Relaxed structures: ReGe2

The crystal structure of ReGe2 was changed from C2/m to AlB2 type or MoSi2 type. The composition was held, and the atoms and the lattice relaxed within each structure's symmetry.

ReGe2 (C2/m), relaxed in PBEsol (our DFT code):
{"group": "C2/m", "cell": {"a": 9.066, "b": 3.169, "c": 7.493, "beta": 117.98}, "sites": [["Ge", "4i", 0.0994, 0.5, 0.8843], ["Ge", "4i", 0.1484, 0, 0.5391], ["Re", "4i", 0.1498, 0, 0.1892]]}

ReGe2 (C2/m), relaxed in optB86b-vdW (VASP):
{"group": "C2/m", "cell": {"a": 9.169, "b": 3.215, "c": 7.561, "beta": 118.1}, "sites": [["Ge", "4i", 0.098, 0.5, 0.883], ["Ge", "4i", 0.1487, 0, 0.5398], ["Re", "4i", 0.1502, 0, 0.1889]]}

ReGe2 (C2/m), relaxed in PBE (CP2K):
{"group": "C2/m", "cell": {"a": 9.181, "b": 3.227, "c": 7.588, "beta": 118.16}, "sites": [["Ge", "4i", 0.0989, 0.5, 0.8844], ["Ge", "4i", 0.1491, 0, 0.5397], ["Re", "4i", 0.1497, 0, 0.1886]]}

ReGe2 (I4/mmm), unstable to distortion according to a learned potential, relaxed in optB86b-vdW (VASP):
{"group": "I4/mmm", "cell": {"a": 3.31, "c": 8.379}, "sites": [["Ge", "4e", 0, 0, 0.3379], ["Re", "2a", 0, 0, 0]]}

ReGe2 (I4/mmm), unstable to distortion according to a learned potential, relaxed in r2SCAN (our DFT code):
{"group": "I4/mmm", "cell": {"a": 3.289, "c": 8.223}, "sites": [["Ge", "4e", 0, 0, 0.3369], ["Re", "2a", 0, 0, 0]]}

ReGe2 (I4/mmm), unstable to distortion according to a learned potential, relaxed in PBE (CP2K):
{"group": "I4/mmm", "cell": {"a": 3.313, "c": 8.393}, "sites": [["Ge", "4e", 0, 0, 0.3378], ["Re", "2a", 0, 0, 0]]}
